Relaxed structures: Se4O9

Biaxial strain was applied to Se4O9 in the (0001) plane. Positive strain is tensile. The atoms and the rest of the lattice relaxed, so that the only stress is the imposed one.

Se4O9 (R-3), relaxed in optB88-vdW (VASP):
{"group": "R-3", "cell": {"a": 9.03, "c": 14.05}, "sites": [["O", "18f", 0.0194, 0.1714, 0.2647], ["O", "18f", 0.0278, 0.7586, 0.5487], ["O", "18f", 0.0393, 0.1802, 0.8992], ["Se", "6c", 0, 0, 0.1888], ["Se", "18f", 0.0189, 0.2981, 0.5693]]}

Se4O9 (R-3), relaxed in vdW-DF3-opt1 (Quantum ESPRESSO):
{"group": "R-3", "cell": {"a": 8.936, "c": 13.969}, "sites": [["O", "18f", 0.0197, 0.1717, 0.2639], ["O", "18f", 0.0274, 0.7591, 0.549], ["O", "18f", 0.0392, 0.18, 0.8993], ["Se", "6c", 0, 0, 0.1877], ["Se", "18f", 0.0185, 0.2969, 0.5692]]}

Se4O9 (R-3), relaxed in r2SCAN+D3(BJ)-ATM (our DFT code):
{"group": "R-3", "cell": {"a": 8.996, "c": 14.08}, "sites": [["O", "18f", 0.0094, 0.164, 0.2583], ["O", "18f", 0.0188, 0.7463, 0.5488], ["O", "18f", 0.0331, 0.1739, 0.9017], ["Se", "6c", 0, 0, 0.1803], ["Se", "18f", 0.0091, 0.3015, 0.5657]]}

Se4O9 (R-3), relaxed in HSE06+D3(BJ) (our DFT code):
{"group": "R-3", "cell": {"a": 8.849, "c": 14.071}, "sites": [["O", "18f", 0.0107, 0.1654, 0.2567], ["O", "18f", 0.0213, 0.7521, 0.5478], ["O", "18f", 0.0316, 0.1739, 0.9002], ["Se", "6c", 0, 0, 0.1807], ["Se", "18f", 0.011, 0.2984, 0.5665]]}

Se4O9 (R-3), relaxed in LDA (CP2K):
{"group": "R-3", "cell": {"a": 8.839, "c": 13.812}, "sites": [["O", "18f", 0.024, 0.1746, 0.265], ["O", "18f", 0.0302, 0.7657, 0.5495], ["O", "18f", 0.0409, 0.182, 0.899], ["Se", "6c", 0, 0, 0.1883], ["Se", "18f", 0.0205, 0.2936, 0.5712]]}

Se4O9 (R-3), -1% biaxial strain in the (0001) plane, relaxed in r2SCAN+D3(BJ) (our DFT code):
{"group": "R-3", "cell": {"a": 8.895, "c": 14.073}, "sites": [["O", "18f", 0.0134, 0.1672, 0.2597], ["O", "18f", 0.0229, 0.7522, 0.5481], ["O", "18f", 0.0354, 0.1762, 0.9], ["Se", "6c", 0, 0, 0.1832], ["Se", "18f", 0.013, 0.2989, 0.567]]}

Se4O9 (R-3), -1% biaxial strain in the (0001) plane, relaxed in rVV10 (our DFT code):
{"group": "R-3", "cell": {"a": 9.042, "c": 14.131}, "sites": [["O", "18f", 0.0198, 0.1718, 0.2661], ["O", "18f", 0.0268, 0.758, 0.5485], ["O", "18f", 0.0392, 0.1803, 0.899], ["Se", "6c", 0, 0, 0.1912], ["Se", "18f", 0.0208, 0.2985, 0.5693]]}

Se4O9 (R-3), -1% biaxial strain in the (0001) plane, relaxed in vdW-DF3-opt1 (Quantum ESPRESSO):
{"group": "R-3", "cell": {"a": 8.847, "c": 14.036}, "sites": [["O", "18f", 0.0212, 0.1729, 0.2636], ["O", "18f", 0.0268, 0.7604, 0.5485], ["O", "18f", 0.0399, 0.181, 0.8992], ["Se", "6c", 0, 0, 0.1877], ["Se", "18f", 0.0198, 0.2945, 0.5701]]}

Se4O9 (R-3), -1% biaxial strain in the (0001) plane, relaxed in r2SCAN+D3(BJ)-ATM (our DFT code):
{"group": "R-3", "cell": {"a": 8.908, "c": 14.136}, "sites": [["O", "18f", 0.0129, 0.1669, 0.2593], ["O", "18f", 0.0226, 0.7516, 0.5479], ["O", "18f", 0.0351, 0.1759, 0.8998], ["Se", "6c", 0, 0, 0.183], ["Se", "18f", 0.0126, 0.2992, 0.5666]]}

Se4O9 (R-3), -1% biaxial strain in the (0001) plane, relaxed in HSE06+D3(BJ) (our DFT code):
{"group": "R-3", "cell": {"a": 8.754, "c": 14.138}, "sites": [["O", "18f", 0.0148, 0.1688, 0.2578], ["O", "18f", 0.0255, 0.758, 0.5468], ["O", "18f", 0.0338, 0.1759, 0.8982], ["Se", "6c", 0, 0, 0.1837], ["Se", "18f", 0.0154, 0.2961, 0.5676]]}

Se4O9 (R-3), -1% biaxial strain in the (0001) plane, relaxed in LDA (CP2K):
{"group": "R-3", "cell": {"a": 8.753, "c": 13.878}, "sites": [["O", "18f", 0.0246, 0.1753, 0.2646], ["O", "18f", 0.0284, 0.7655, 0.5492], ["O", "18f", 0.0415, 0.1827, 0.8993], ["Se", "6c", 0, 0, 0.1874], ["Se", "18f", 0.0206, 0.2912, 0.5719]]}

Se4O9 (R-3), -2% biaxial strain in the (0001) plane, relaxed in r2SCAN+D3(BJ) (our DFT code):
{"group": "R-3", "cell": {"a": 8.805, "c": 14.143}, "sites": [["O", "18f", 0.0164, 0.1698, 0.2604], ["O", "18f", 0.0255, 0.7565, 0.5471], ["O", "18f", 0.0368, 0.1778, 0.8985], ["Se", "6c", 0, 0, 0.1855], ["Se", "18f", 0.0167, 0.2968, 0.5681]]}

Se4O9 (R-3), -2% biaxial strain in the (0001) plane, relaxed in rVV10 (our DFT code):
{"group": "R-3", "cell": {"a": 8.951, "c": 14.212}, "sites": [["O", "18f", 0.0212, 0.1732, 0.2658], ["O", "18f", 0.0265, 0.7594, 0.548], ["O", "18f", 0.04, 0.1812, 0.8987], ["Se", "6c", 0, 0, 0.1912], ["Se", "18f", 0.0223, 0.2963, 0.5701]]}

Se4O9 (R-3), -2% biaxial strain in the (0001) plane, relaxed in vdW-DF3-opt1 (Quantum ESPRESSO):
{"group": "R-3", "cell": {"a": 8.758, "c": 14.103}, "sites": [["O", "18f", 0.0222, 0.1739, 0.2634], ["O", "18f", 0.0258, 0.7608, 0.5481], ["O", "18f", 0.0407, 0.1818, 0.8992], ["Se", "6c", 0, 0, 0.1873], ["Se", "18f", 0.0204, 0.2922, 0.5709]]}

Se4O9 (R-3), -2% biaxial strain in the (0001) plane, relaxed in r2SCAN+D3(BJ)-ATM (our DFT code):
{"group": "R-3", "cell": {"a": 8.818, "c": 14.21}, "sites": [["O", "18f", 0.0161, 0.1696, 0.26], ["O", "18f", 0.0254, 0.7562, 0.547], ["O", "18f", 0.0366, 0.1776, 0.8983], ["Se", "6c", 0, 0, 0.1854], ["Se", "18f", 0.0164, 0.2971, 0.5676]]}

Se4O9 (R-3), -2% biaxial strain in the (0001) plane, relaxed in HSE06+D3(BJ) (our DFT code):
{"group": "R-3", "cell": {"a": 8.665, "c": 14.206}, "sites": [["O", "18f", 0.0169, 0.1706, 0.258], ["O", "18f", 0.0263, 0.7603, 0.546], ["O", "18f", 0.035, 0.1771, 0.8975], ["Se", "6c", 0, 0, 0.1847], ["Se", "18f", 0.0177, 0.294, 0.5685]]}

Se4O9 (R-3), -2% biaxial strain in the (0001) plane, relaxed in LDA (CP2K):
{"group": "R-3", "cell": {"a": 8.664, "c": 13.949}, "sites": [["O", "18f", 0.0255, 0.176, 0.2644], ["O", "18f", 0.0267, 0.765, 0.5488], ["O", "18f", 0.0425, 0.1835, 0.8995], ["Se", "6c", 0, 0, 0.1867], ["Se", "18f", 0.0206, 0.2888, 0.5727]]}

Se4O9 (R-3), -3% biaxial strain in the (0001) plane, relaxed in r2SCAN+D3(BJ) (our DFT code):
{"group": "R-3", "cell": {"a": 8.715, "c": 14.219}, "sites": [["O", "18f", 0.0185, 0.1716, 0.2605], ["O", "18f", 0.0262, 0.7589, 0.5464], ["O", "18f", 0.0379, 0.179, 0.8978], ["Se", "6c", 0, 0, 0.1864], ["Se", "18f", 0.019, 0.2947, 0.5689]]}

Se4O9 (R-3), -3% biaxial strain in the (0001) plane, relaxed in rVV10 (our DFT code):
{"group": "R-3", "cell": {"a": 8.86, "c": 14.283}, "sites": [["O", "18f", 0.0222, 0.1742, 0.2655], ["O", "18f", 0.0255, 0.76, 0.5475], ["O", "18f", 0.0408, 0.1819, 0.8987], ["Se", "6c", 0, 0, 0.1907], ["Se", "18f", 0.023, 0.294, 0.5709]]}

Se4O9 (R-3), -3% biaxial strain in the (0001) plane, relaxed in optB88-vdW (VASP):
{"group": "R-3", "cell": {"a": 8.759, "c": 14.259}, "sites": [["O", "18f", 0.0229, 0.1747, 0.264], ["O", "18f", 0.0253, 0.761, 0.5473], ["O", "18f", 0.0415, 0.1826, 0.8989], ["Se", "6c", 0, 0, 0.188], ["Se", "18f", 0.0216, 0.2912, 0.5717]]}

Se4O9 (R-3), -3% biaxial strain in the (0001) plane, relaxed in vdW-DF3-opt1 (Quantum ESPRESSO):
{"group": "R-3", "cell": {"a": 8.669, "c": 14.172}, "sites": [["O", "18f", 0.0231, 0.1747, 0.2633], ["O", "18f", 0.0245, 0.7608, 0.5476], ["O", "18f", 0.0415, 0.1825, 0.8992], ["Se", "6c", 0, 0, 0.1868], ["Se", "18f", 0.0208, 0.29, 0.5716]]}

Se4O9 (R-3), -3% biaxial strain in the (0001) plane, relaxed in r2SCAN+D3(BJ)-ATM (our DFT code):
{"group": "R-3", "cell": {"a": 8.728, "c": 14.289}, "sites": [["O", "18f", 0.0183, 0.1715, 0.2601], ["O", "18f", 0.0263, 0.7587, 0.5462], ["O", "18f", 0.0378, 0.1788, 0.8974], ["Se", "6c", 0, 0, 0.1865], ["Se", "18f", 0.0189, 0.2951, 0.5685]]}

Se4O9 (R-3), -3% biaxial strain in the (0001) plane, relaxed in HSE06+D3(BJ) (our DFT code):
{"group": "R-3", "cell": {"a": 8.577, "c": 14.276}, "sites": [["O", "18f", 0.0185, 0.1719, 0.258], ["O", "18f", 0.026, 0.7613, 0.5455], ["O", "18f", 0.036, 0.1782, 0.8973], ["Se", "6c", 0, 0, 0.1848], ["Se", "18f", 0.0188, 0.2919, 0.5692]]}

Se4O9 (R-3), -3% biaxial strain in the (0001) plane, relaxed in LDA (CP2K):
{"group": "R-3", "cell": {"a": 8.576, "c": 14.017}, "sites": [["O", "18f", 0.0247, 0.7643, 0.5484], ["O", "18f", 0.0259, 0.1764, 0.2643], ["O", "18f", 0.0432, 0.1842, 0.8994], ["Se", "6c", 0, 0, 0.1861], ["Se", "18f", 0.0207, 0.2867, 0.5733]]}

Se4O9 (R-3), -3% biaxial strain in the (0001) plane, other dimensions held, relaxed in r2SCAN+D3(BJ) (our DFT code):
{"group": "R-3", "cell": {"a": 8.715, "c": 14.017}, "sites": [["O", "18f", 0.0184, 0.1713, 0.2613], ["O", "18f", 0.0259, 0.7586, 0.5471], ["O", "18f", 0.0379, 0.1791, 0.899], ["Se", "6c", 0, 0, 0.186], ["Se", "18f", 0.0187, 0.2945, 0.5699]]}

Se4O9 (R-3), -3% biaxial strain in the (0001) plane, other dimensions held, relaxed in rVV10 (our DFT code):
{"group": "R-3", "cell": {"a": 8.86, "c": 14.055}, "sites": [["O", "18f", 0.0221, 0.1738, 0.2662], ["O", "18f", 0.0254, 0.7598, 0.5483], ["O", "18f", 0.041, 0.1821, 0.9001], ["Se", "6c", 0, 0, 0.1898], ["Se", "18f", 0.0224, 0.2937, 0.572]]}

Se4O9 (R-3), -3% biaxial strain in the (0001) plane, other dimensions held, relaxed in vdW-DF3-opt1 (Quantum ESPRESSO):
{"group": "R-3", "cell": {"a": 8.669, "c": 13.971}, "sites": [["O", "18f", 0.0229, 0.1744, 0.264], ["O", "18f", 0.0243, 0.7606, 0.5483], ["O", "18f", 0.0416, 0.1826, 0.9004], ["Se", "6c", 0, 0, 0.1864], ["Se", "18f", 0.0206, 0.2898, 0.5727]]}

Se4O9 (R-3), -3% biaxial strain in the (0001) plane, other dimensions held, relaxed in r2SCAN+D3(BJ)-ATM (our DFT code):
{"group": "R-3", "cell": {"a": 8.728, "c": 14.084}, "sites": [["O", "18f", 0.0182, 0.1712, 0.261], ["O", "18f", 0.026, 0.7585, 0.5469], ["O", "18f", 0.0378, 0.1789, 0.8986], ["Se", "6c", 0, 0, 0.1861], ["Se", "18f", 0.0186, 0.2949, 0.5694]]}

Se4O9 (R-3), -3% biaxial strain in the (0001) plane, other dimensions held, relaxed in HSE06+D3(BJ) (our DFT code):
{"group": "R-3", "cell": {"a": 8.577, "c": 14.073}, "sites": [["O", "18f", 0.0183, 0.1716, 0.2588], ["O", "18f", 0.0258, 0.7611, 0.5462], ["O", "18f", 0.036, 0.1782, 0.8984], ["Se", "6c", 0, 0, 0.1845], ["Se", "18f", 0.0186, 0.2918, 0.5702]]}

Se4O9 (R-3), -3% biaxial strain in the (0001) plane, other dimensions held, relaxed in LDA (CP2K):
{"group": "R-3", "cell": {"a": 8.576, "c": 13.815}, "sites": [["O", "18f", 0.0246, 0.7641, 0.5491], ["O", "18f", 0.026, 0.1762, 0.2651], ["O", "18f", 0.0433, 0.1844, 0.9007], ["Se", "6c", 0, 0, 0.1856], ["Se", "18f", 0.0205, 0.2865, 0.5744]]}
